Crystal record: TaMo5W3 (Imm2)

This crystal was modelled from TaW8 (I4/mmm) by replacing 62.5% of the W by Mo in an ordered pattern.

r2SCAN: meta-GGA DFT (VASP), gave the structure
PBEsol: plane-wave DFT (Quantum ESPRESSO), relaxed for itself
SevenNet-0: machine-learned potential, relaxed for itself
LDA: plane-wave DFT (VASP), at the r2SCAN geometry

Computing times, on virtual CPUs of a shared AMD EPYC server
Method | k-points | One run
r2SCAN (VASP) | 9×9×9 | not given
r2SCAN (GPAW) | 9×9×9 | 13 min on 8 CPUs
PBEsol (Quantum ESPRESSO) | 9×9×9 | not given
LDA (VASP) | 9×9×9 | not given
TM (VASP) | 9×9×9 | not given
SevenNet-0 | n/a | under 1 s on 1 CPU
One run is the wall time to compute the 9-atom cell from scratch, at fixed geometry with those k-points, plus any analysis of its bands, orbitals and charges, which differs between methods.

The density of states is a broadened average over interpolated bands, and can be 20% or more from the value at the Fermi level itself.

data_TaMo5W3
_symmetry_space_group_name_H-M 'Imm2'
_symmetry_Int_Tables_number 44
_cell_length_a 3.173
_cell_length_b 9.529
_cell_length_c 9.532
_cell_angle_alpha 90
_cell_angle_beta 90
_cell_angle_gamma 90
loop_
_atom_site_label
_atom_site_fract_x
_atom_site_fract_y
_atom_site_fract_z
Ta1 0 0 0.9988
Mo1 0 0.3313 0.3315
W1 0 0.3311 0.669
Mo2 0 0 0.3343
W2 0 0 0.6658
Mo3 0 0.3341 0.0001

At 0 K, SevenNet-0 finds no imaginary vibration in a supercell of 18 atoms.

Method | Formation energy (eV/atom) | Volume per atom (Å³) | Bulk modulus (GPa) | Density of states within 0.4 eV of E_F (states/eV per atom)
r2SCAN | −0.058 | 16.01 | n/a | 0.44
PBEsol | −0.060 | 15.63 | n/a | 0.48
SevenNet-0 | −0.104 | 16.27 | 257 | n/a
LDA | n/a | n/a | n/a | 0.50

It has no band gap in r2SCAN, and the states at the Fermi level are mainly Mo d and W d.